Computed properties of KGaHg2 (F-43m)

KGaHg2 was built from KIn3 (Fm-3m) by replacing 33.3% of the In by Ga in an ordered pattern, then replacing In by Hg.

How was it computed?
We optimised the atoms and lattice with plane-wave PBEsol in GPAW, keeping the symmetry. For comparison we relaxed it with the machine-learned potential PET-MAD-S 1.6 and SCAN (VASP).

Computing times, on virtual CPUs of a shared server
Method | k-points | One run
PBEsol (GPAW) | 8×8×8 | 81 s on 2 CPUs
SCAN (VASP) | 8×8×8 | not given
PET-MAD-S 1.6 | n/a | under 1 s on 1 CPU
One run is the wall time to compute the 4-atom cell from scratch, at fixed geometry with those k-points, plus any analysis of its bands, orbitals and charges, which differs between methods.

A machine-learned potential finds that this structure, once disturbed, distorts and gains at least 126 meV per atom. The density of states is a broadened average over interpolated bands, and can be 20% or more from the value at the Fermi level itself. The Fermi velocity is from interpolated bands, which at times puts it 10 to 20% too low.

What does the calculation predict?
Property | Method and value
Formation energy (eV/atom) | PBEsol gives −0.018, PET-MAD-S 1.6 gives −0.010, SCAN gives −0.023
Volume per atom (Å³) | PBEsol gives 24.68, PET-MAD-S 1.6 gives 26.10, SCAN gives 25.79
Density of states at E_F (states/eV per atom) | PBEsol gives 0.42, SCAN gives 0.44
Highest phonon at Γ (cm⁻¹) | PBEsol gives 163, PET-MAD-S 1.6 gives 162
Mean Fermi velocity (10⁵ m/s) | PBEsol gives 8.7, SCAN gives 8.5

It has no band gap in PBEsol, and the states at the Fermi level are mainly Ga p and Hg p.

What is known of its stability?
At 0 K, PBEsol finds almost no stiffness against one strain, though WC in the program Quantum ESPRESSO finds no imaginary vibration at the zone centre.

Where are the atoms?
Cubic, F-43m (No. 216), with a = 7.336 Å
K 4a (0, 0, 0)
Ga 4c (1/4, 1/4, 1/4)
Hg 4d (1/4, 1/4, 3/4), 4b (0, 0, 1/2)